Crystal record: Nb2W4PtAl (Pm)

This crystal was built from V6PtAl (Pm-3) by replacing V by W, then replacing 33.3% of the W by Nb in an ordered pattern.

r2SCAN: meta-GGA DFT (VASP), gave the structure
HSE06: hybrid DFT (VASP), at the r2SCAN geometry
PET-OMat-S: machine-learned potential, relaxed for itself

Computing times, on virtual CPUs of a shared AMD EPYC server
Method | k-points | One run
r2SCAN (VASP) | 8×8×8 | 3.6 min on 6 CPUs
r2SCAN+rVV10 (VASP) | 8×8×8 | 5.5 min on 2 CPUs
HSE06 (VASP) | 6×6×6 | 35 min on 16 CPUs
PET-OMat-S | n/a | under 1 s on 1 CPU
One run is the wall time to compute the 8-atom cell from scratch, at fixed geometry with those k-points, plus any analysis of its bands, orbitals and charges, which differs between methods. HSE06 (VASP) takes its exact exchange from every second k-point along each axis.

HSE06 tends to make a metal's bands too wide and its moments too large, so a GGA is often nearer to measurement. The density of states is a broadened average over interpolated bands, and can be 20% or more from the value at the Fermi level itself.

The crystal is monoclinic (Pm). Its primitive cell in extended XYZ format, in Å:
8
Lattice="5.0619 0 0 0 5.0428 -0.0196 0 -0.0196 5.0455" pbc="T T T"
Al 2.531 2.507 2.505
W 1.279 0.004 2.503
W 3.783 0.004 2.503
W 2.531 1.258 5.01
W 0 2.494 1.281
Nb 2.531 3.785 0.021
Nb 0 2.487 3.78
Pt 0 5.042 -0.013

At 0 K, PET-OMat-S finds no imaginary vibration in a supercell of 64 atoms. Its r2SCAN energy of mixing from W6PtAl and Nb6PtAl in the Pm-3 structure is +27 meV/atom.

Method | Formation energy (eV/atom) | Volume per atom (Å³) | Bulk modulus (GPa) | Density of states within 0.4 eV of E_F (states/eV per atom)
r2SCAN | −0.132 | 16.10 | n/a | 0.90
HSE06 | n/a | n/a | n/a | 0.71
PET-OMat-S | −0.138 | 16.41 | 229 | n/a

It has no band gap in r2SCAN, and the states at the Fermi level are mainly W d and Nb d. It has none in HSE06 either.